Relaxed structures: Al3B5N8

Hydrostatic pressure was applied to Al3B5N8. The atoms and the lattice relaxed at each pressure.

Al3B5N8 (Pmm2), unstable to distortion according to a learned potential, relaxed in rev-vdW-DF2 (VASP):
{"group": "Pmm2", "cell": {"a": 5.453, "b": 6.232, "c": 4.827}, "sites": [["Al", "1a", 0, 0, 0.0081], ["Al", "1b", 0, 0.5, 0.647], ["Al", "1c", 0.5, 0, 0.0045], ["B", "1d", 0.5, 0.5, 0.6705], ["B", "2e", 0.2528, 0, 0.5044], ["B", "2f", 0.2601, 0.5, 0.1546], ["N", "1a", 0, 0, 0.6439], ["N", "1b", 0, 0.5, 0.2727], ["N", "1c", 0.5, 0, 0.6423], ["N", "1d", 0.5, 0.5, 0.3367], ["N", "2e", 0.2508, 0, 0.2167], ["N", "2f", 0.2791, 0.5, 0.8448]]}

Al3B5N8 (Pmm2), at 1.5 GPa, relaxed in rev-vdW-DF2 (VASP):
{"group": "Pmm2", "cell": {"a": 5.444, "b": 6.014, "c": 4.822}, "sites": [["Al", "1a", 0, 0, 0.0065], ["Al", "1b", 0, 0.5, 0.6484], ["Al", "1c", 0.5, 0, 0.0022], ["B", "1d", 0.5, 0.5, 0.672], ["B", "2e", 0.2532, 0, 0.5023], ["B", "2f", 0.2601, 0.5, 0.157], ["N", "1a", 0, 0, 0.642], ["N", "1b", 0, 0.5, 0.2743], ["N", "1c", 0.5, 0, 0.6401], ["N", "1d", 0.5, 0.5, 0.339], ["N", "2e", 0.2509, 0, 0.2148], ["N", "2f", 0.2791, 0.5, 0.8469]]}

Al3B5N8 (Pmm2), at 3 GPa, relaxed in rev-vdW-DF2 (VASP):
{"group": "Pmm2", "cell": {"a": 5.436, "b": 5.854, "c": 4.817}, "sites": [["Al", "1a", 0, 0, 0.0058], ["Al", "1b", 0, 0.5, 0.6491], ["Al", "1c", 0.5, 0, 0.0008], ["B", "1d", 0.5, 0.5, 0.6726], ["B", "2e", 0.2535, 0, 0.5011], ["B", "2f", 0.2601, 0.5, 0.1585], ["N", "1a", 0, 0, 0.641], ["N", "1b", 0, 0.5, 0.2751], ["N", "1c", 0.5, 0, 0.6388], ["N", "1d", 0.5, 0.5, 0.3403], ["N", "2e", 0.2511, 0, 0.2139], ["N", "2f", 0.2791, 0.5, 0.8482]]}

Al3B5N8 (Pmm2), at 6 GPa, relaxed in rev-vdW-DF2 (VASP):
{"group": "Pmm2", "cell": {"a": 5.422, "b": 5.621, "c": 4.809}, "sites": [["Al", "1a", 0, 0, 0.005], ["Al", "1b", 0, 0.5, 0.6496], ["Al", "1c", 0.5, 0, 0.999], ["B", "1d", 0.5, 0.5, 0.6731], ["B", "2e", 0.254, 0, 0.4997], ["B", "2f", 0.2602, 0.5, 0.1603], ["N", "1a", 0, 0, 0.6399], ["N", "1b", 0, 0.5, 0.2758], ["N", "1c", 0.5, 0, 0.6371], ["N", "1d", 0.5, 0.5, 0.3419], ["N", "2e", 0.2514, 0, 0.2129], ["N", "2f", 0.2791, 0.5, 0.8497]]}
